Magnetic moments of YFe6Ge6 (Cmcm)

The starting structure is Materials Project mp-1194620.

Method
VASP relaxed the atoms and the lattice in PBE, with PBE PAW potentials (Fe_pv, Ge_d, Y_sv), a 520 eV cutoff, Gaussian smearing of 0.1 eV and 4×4×5 k-points along the computed cell's own vectors. The spins are collinear and spin–orbit coupling is left out, so no moment has an orbital part. An atom's moment is the part within a sphere round it, so the atoms' moments needn't add up to the cell's. In a test, such moments on V to Ni lay typically 0.2 to 0.4 μB from measured ordered moments. In a test, a search of spin orders like the one below ended with antiparallel spins for three in four known antiferromagnets, and with parallel ones for seven in eight ferromagnets.

Computing times, on virtual CPUs of a shared Intel Xeon server
Method | k-points | Work | Runs | Total CPU time
PBE (VASP) | 4×4×5 | 1 cell of 26 atoms, relaxed | 4 | 11 h
A total includes any relaxation, mostly from another method's geometry, and further runs for band edges, spin states, other properties or references, whose cells and meshes can differ.

The PBE formation energy is against the pure elements, each relaxed by the same method, and has no fitted corrections. In a test on known compounds, such values lay typically 0.05 eV per atom from measured enthalpies, and over 0.18 in one case of ten. It doesn't show whether the crystal is stable against other compounds.

Structure
The crystal is orthorhombic (Cmcm). Its 26-atom cell in fractional coordinates:
a, b, c = 9.748, 9.748, 5.115 Å; α, β, γ = 90°, 90°, 130.46°
Fe 0.5 0 0
Fe 0 0.5 0
Fe 0.5 0 0.5
Fe 0 0.5 0.5
Fe 0.7508 0.7508 0
Fe 0.7508 0.7508 0.5
Fe 0.2492 0.2492 0
Fe 0.2492 0.2492 0.5
Fe 0.6249 0.8748 0.25
Fe 0.8748 0.6249 0.75
Fe 0.3751 0.1252 0.75
Fe 0.1252 0.3751 0.25
Ge 0.9578 0.0422 0.25
Ge 0.0422 0.9578 0.75
Ge 0.4596 0.5404 0.25
Ge 0.5404 0.4596 0.75
Ge 0.7885 0.2115 0.25
Ge 0.2115 0.7885 0.75
Ge 0.2956 0.7044 0.25
Ge 0.7044 0.2956 0.75
Ge 0.5292 0.7778 0.75
Ge 0.7778 0.5292 0.25
Ge 0.4708 0.2222 0.25
Ge 0.2222 0.4708 0.75
Y 0.8727 0.1273 0.75
Y 0.1273 0.8727 0.25

Spin moments in μB, in the same order of atoms:
PBE: 2.03 2.03 2.03 2.03 2.01 2.01 2.01 2.01 2.04 2.04 2.04 2.04 −0.07 −0.07 −0.06 −0.06 −0.06 −0.06 −0.06 −0.06 −0.06 −0.06 −0.06 −0.06 −0.11 −0.11

Results
Property | Method and value
Net spin moment of the 26-atom cell | PBE gives 22.98 μB
Formation energy | PBE gives −0.278 eV/atom
Volume | PBE gives 14.22 Å³ per atom

In PBE the state given has parallel spins, and no gap or one of under 0.1 eV. Its spins started with sizes of 3 μB on Fe. The crystal was first relaxed from a start with parallel spins, and two other patterns of signs were then tried at that geometry. The first state is the one given. The nearest other had antiparallel spins that don't cancel, with a net moment of 18.62 μB for this cell, and lay 33 meV per atom of Fe above it. An order that wasn't tried may lie lower. The relaxation kept the symmetry of the atoms and their starting spins. Any distortions of under 0.02 Å were then averaged out.

Experiment
The measured lattice constant c is 5.1165 Å at 250 K (Nayak et al., 2025; one of 2 reports), while PBE gives 5.115 Å. The measured lattice constant a is 8.1134 Å at 250 K (Nayak et al., 2025; one of 2 reports), while PBE gives 8.169 Å. The measured lattice constant b is 17.6662 Å at 250 K (Nayak et al., 2025; one of 2 reports), while PBE gives 17.702 Å. The measured ordered moment of Fe is 1.88 μB at 2 K (Cadogan et al., 1998; it includes the orbital moment), while PBE gives 2.04 μB.